Relaxed structures: Ga2Al2P3As

A uniaxial stress strained Ga2Al2P3As along [010]. Positive strain is tensile. Indices refer to the conventional cell of the ordered crystal (Amm2). On the tetragonal axes of the simpler crystal in which P and As aren't told apart, [010] is of the type <100>. The atoms and the rest of the lattice relaxed, so that the only stress is the imposed one.

Ga2Al2P3As (Amm2), relaxed in PBEsol+D3 (GPAW):
{"group": "Amm2", "cell": {"a": 3.896, "b": 7.787, "c": 10.987}, "sites": [["Al", "2a", 0, 0, 0.0053], ["Al", "2a", 0, 0, 0.4991], ["As", "2b", 0.5, 0, 0.8759], ["Ga", "4e", 0.5, 0.2458, 0.2479], ["P", "2b", 0.5, 0, 0.3757], ["P", "4d", 0, 0.249, 0.6241]]}

Ga2Al2P3As (Amm2), -2.4% uniaxial strain along [010], relaxed in PBE (VASP):
{"group": "Amm2", "cell": {"a": 3.939, "b": 7.682, "c": 11.229}, "sites": [["Al", "2a", 0, 0, 0.0046], ["Al", "2a", 0, 0, 0.4982], ["As", "2b", 0.5, 0, 0.8767], ["Ga", "4e", 0.5, 0.2453, 0.2469], ["P", "2b", 0.5, 0, 0.376], ["P", "4d", 0, 0.249, 0.6253]]}

Ga2Al2P3As (Amm2), -2.4% uniaxial strain along [010], relaxed in PBEsol+D3 (GPAW):
{"group": "Amm2", "cell": {"a": 3.899, "b": 7.6, "c": 11.117}, "sites": [["Al", "2a", 0, 0, 0.0045], ["Al", "2a", 0, 0, 0.4979], ["As", "2b", 0.5, 0, 0.877], ["Ga", "4e", 0.5, 0.246, 0.2469], ["P", "2b", 0.5, 0, 0.3763], ["P", "4d", 0, 0.2486, 0.6252]]}

Ga2Al2P3As (Amm2), -2.4% uniaxial strain along [010], relaxed in LDA (CP2K):
{"group": "Amm2", "cell": {"a": 3.872, "b": 7.554, "c": 11.04}, "sites": [["Al", "2a", 0, 0, 0.0042], ["Al", "2a", 0, 0, 0.4982], ["As", "2b", 0.5, 0, 0.8765], ["Ga", "4e", 0.5, 0.2456, 0.247], ["P", "2b", 0.5, 0, 0.3754], ["P", "4d", 0, 0.249, 0.6258]]}

Ga2Al2P3As (Amm2), -1.2% uniaxial strain along [010], relaxed in PBE (VASP):
{"group": "Amm2", "cell": {"a": 3.938, "b": 7.777, "c": 11.171}, "sites": [["Al", "2a", 0, 0, 0.005], ["Al", "2a", 0, 0, 0.4988], ["As", "2b", 0.5, 0, 0.8762], ["Ga", "4e", 0.5, 0.2452, 0.2473], ["P", "2b", 0.5, 0, 0.3757], ["P", "4d", 0, 0.2492, 0.6248]]}

Ga2Al2P3As (Amm2), -1.2% uniaxial strain along [010], relaxed in PBEsol+D3 (GPAW):
{"group": "Amm2", "cell": {"a": 3.898, "b": 7.693, "c": 11.053}, "sites": [["Al", "2a", 0, 0, 0.0049], ["Al", "2a", 0, 0, 0.4985], ["As", "2b", 0.5, 0, 0.8765], ["Ga", "4e", 0.5, 0.2459, 0.2474], ["P", "2b", 0.5, 0, 0.376], ["P", "4d", 0, 0.2488, 0.6246]]}

Ga2Al2P3As (Amm2), -1.2% uniaxial strain along [010], relaxed in LDA (CP2K):
{"group": "Amm2", "cell": {"a": 3.871, "b": 7.647, "c": 10.981}, "sites": [["Al", "2a", 0, 0, 0.0046], ["Al", "2a", 0, 0, 0.4988], ["As", "2b", 0.5, 0, 0.876], ["Ga", "4e", 0.5, 0.2455, 0.2474], ["P", "2b", 0.5, 0, 0.3752], ["P", "4d", 0, 0.2492, 0.6253]]}

Ga2Al2P3As (Amm2), +1.2% uniaxial strain along [010], relaxed in PBE (VASP):
{"group": "Amm2", "cell": {"a": 3.936, "b": 7.966, "c": 11.052}, "sites": [["Al", "2a", 0, 0, 0.0058], ["Al", "2a", 0, 0, 0.4998], ["As", "2b", 0.5, 0, 0.8753], ["Ga", "4e", 0.5, 0.2451, 0.2481], ["P", "2b", 0.5, 0, 0.3752], ["P", "4d", 0, 0.2495, 0.6238]]}

Ga2Al2P3As (Amm2), +1.2% uniaxial strain along [010], relaxed in PBEsol+D3 (GPAW):
{"group": "Amm2", "cell": {"a": 3.896, "b": 7.88, "c": 10.918}, "sites": [["Al", "2a", 0, 0, 0.0057], ["Al", "2a", 0, 0, 0.4997], ["As", "2b", 0.5, 0, 0.8754], ["Ga", "4e", 0.5, 0.2457, 0.2484], ["P", "2b", 0.5, 0, 0.3754], ["P", "4d", 0, 0.2492, 0.6235]]}

Ga2Al2P3As (Amm2), +1.2% uniaxial strain along [010], relaxed in LDA (CP2K):
{"group": "Amm2", "cell": {"a": 3.869, "b": 7.833, "c": 10.859}, "sites": [["Al", "2a", 0, 0, 0.0053], ["Al", "2a", 0, 0, 0.4999], ["As", "2b", 0.5, 0, 0.8749], ["Ga", "4e", 0.5, 0.2453, 0.2483], ["P", "2b", 0.5, 0, 0.3747], ["P", "4d", 0, 0.2496, 0.6243]]}

Ga2Al2P3As (Amm2), +2.4% uniaxial strain along [010], relaxed in PBE (VASP):
{"group": "Amm2", "cell": {"a": 3.936, "b": 8.06, "c": 10.99}, "sites": [["Al", "2a", 0, 0, 0.0061], ["Al", "2a", 0, 0, 0.5003], ["As", "2b", 0.5, 0, 0.8749], ["Ga", "4e", 0.5, 0.2451, 0.2485], ["P", "2b", 0.5, 0, 0.375], ["P", "4d", 0, 0.2497, 0.6233]]}

Ga2Al2P3As (Amm2), +2.4% uniaxial strain along [010], relaxed in PBEsol+D3 (GPAW):
{"group": "Amm2", "cell": {"a": 3.895, "b": 7.974, "c": 10.848}, "sites": [["Al", "2a", 0, 0, 0.0062], ["Al", "2a", 0, 0, 0.5003], ["As", "2b", 0.5, 0, 0.8748], ["Ga", "4e", 0.5, 0.2456, 0.2488], ["P", "2b", 0.5, 0, 0.3751], ["P", "4d", 0, 0.2494, 0.6229]]}

Ga2Al2P3As (Amm2), +2.4% uniaxial strain along [010], relaxed in LDA (CP2K):
{"group": "Amm2", "cell": {"a": 3.868, "b": 7.926, "c": 10.796}, "sites": [["Al", "2a", 0, 0, 0.0057], ["Al", "2a", 0, 0, 0.5005], ["As", "2b", 0.5, 0, 0.8744], ["Ga", "4e", 0.5, 0.2452, 0.2487], ["P", "2b", 0.5, 0, 0.3745], ["P", "4d", 0, 0.2498, 0.6238]]}

Ga2Al2P3As (Amm2), +2.4% uniaxial strain along [010], other dimensions held, relaxed in PBE (VASP):
{"group": "Amm2", "cell": {"a": 3.937, "b": 8.06, "c": 11.112}, "sites": [["Al", "2a", 0, 0, 0.0061], ["Al", "2a", 0, 0, 0.5001], ["As", "2b", 0.5, 0, 0.875], ["Ga", "4e", 0.5, 0.2452, 0.2485], ["P", "2b", 0.5, 0, 0.375], ["P", "4d", 0, 0.2497, 0.6234]]}

Ga2Al2P3As (Amm2), +2.4% uniaxial strain along [010], other dimensions held, relaxed in PBEsol+D3 (GPAW):
{"group": "Amm2", "cell": {"a": 3.897, "b": 7.974, "c": 10.988}, "sites": [["Al", "2a", 0, 0, 0.0061], ["Al", "2a", 0, 0, 0.5002], ["As", "2b", 0.5, 0, 0.8749], ["Ga", "4e", 0.5, 0.2457, 0.2488], ["P", "2b", 0.5, 0, 0.375], ["P", "4d", 0, 0.2494, 0.6231]]}

Ga2Al2P3As (Amm2), +2.4% uniaxial strain along [010], other dimensions held, relaxed in LDA (CP2K):
{"group": "Amm2", "cell": {"a": 3.87, "b": 7.926, "c": 10.922}, "sites": [["Al", "2a", 0, 0, 0.0056], ["Al", "2a", 0, 0, 0.5003], ["As", "2b", 0.5, 0, 0.8745], ["Ga", "4e", 0.5, 0.2453, 0.2487], ["P", "2b", 0.5, 0, 0.3744], ["P", "4d", 0, 0.2498, 0.6239]]}
